Relaxed structures: Fe2P

In Fe2P, a fraction x of the P atoms was replaced by As. Every composition used one cell of 9 atoms with 3 of these sites, and the atoms and the lattice relaxed.

Fe2As (P-62m), spin-polarized, relaxed in PBE (VASP):
{"group": "P-62m", "cell": {"a": 6.064, "c": 3.555}, "sites": [["As", "1b", 0, 0, 0.5], ["As", "2c", "1/3", "2/3", 0], ["Fe", "3f", 0, 0.7454, 0], ["Fe", "3g", 0, 0.4117, 0.5]]}
